Pb3Zn2Se2Te3 (Cm)

This crystal was built from Pb3Zn2S2Te3 (Cm; itself made from PbTe by substitution) by replacing S by Se.

How was it computed?
PBEsol: plane-wave DFT (our DFT code), gave the structure
HSE06: hybrid DFT (our DFT code), at the PBEsol geometry
MACE-MPA-0: machine-learned potential, relaxed for itself

Computing times, on virtual CPUs of a shared AMD EPYC server
Method | k-points | One run
PBEsol (our DFT code) | 6×6×6 | 3 min on 1 CPU
r2SCAN (our DFT code) | 6×6×6 | 70 s on 2 CPUs
TASK (VASP) | 6×6×6 | not given
HSE06 (our DFT code) | 3×3×3 | 76 s on 2 CPUs
MACE-MPA-0 | n/a | under 1 s on 1 CPU
One run is the wall time to compute the 10-atom cell from scratch, at fixed geometry with those k-points, plus any analysis of its bands, orbitals and charges, which differs between methods.

Spin-orbit coupling is left out of the properties listed below, though the crystal holds Pb and Te.

Where are the atoms?
data_Pb3Zn2Se2Te3
_symmetry_space_group_name_H-M 'Cm'
_symmetry_Int_Tables_number 8
_cell_length_a 16.329
_cell_length_b 4.207
_cell_length_c 11.028
_cell_angle_alpha 90
_cell_angle_beta 124.99
_cell_angle_gamma 90
loop_
_atom_site_label
_atom_site_fract_x
_atom_site_fract_y
_atom_site_fract_z
Se1 0.0197 0 0.9859
Se2 0.4199 0 0.6016
Zn1 0.9849 0 0.5595
Zn2 0.5047 0 0.8628
Te1 0.8694 0 0.2641
Te2 0.625 0 0.3695
Te3 0.1788 0 0.7714
Pb1 0.2141 0 0.2801
Pb2 0.7762 0 0.6971
Pb3 0.4074 0 0.108

What does the calculation predict?
Band gap (eV): PBEsol gives 0.25, HSE06 gives 0.83
Formation energy (eV/atom): PBEsol gives −0.325, MACE-MPA-0 gives −0.401
Volume per atom (Å³): PBEsol gives 31.03, MACE-MPA-0 gives 34.12
Bulk modulus (GPa): PBEsol gives 21, MACE-MPA-0 gives 17
Shear modulus (GPa): PBEsol gives 12, MACE-MPA-0 gives 7

TASK in the program VASP disagrees on the band gap, giving 1.24 eV.

What is known of its stability?
At 0 K, PBEsol finds no imaginary vibration at the zone centre.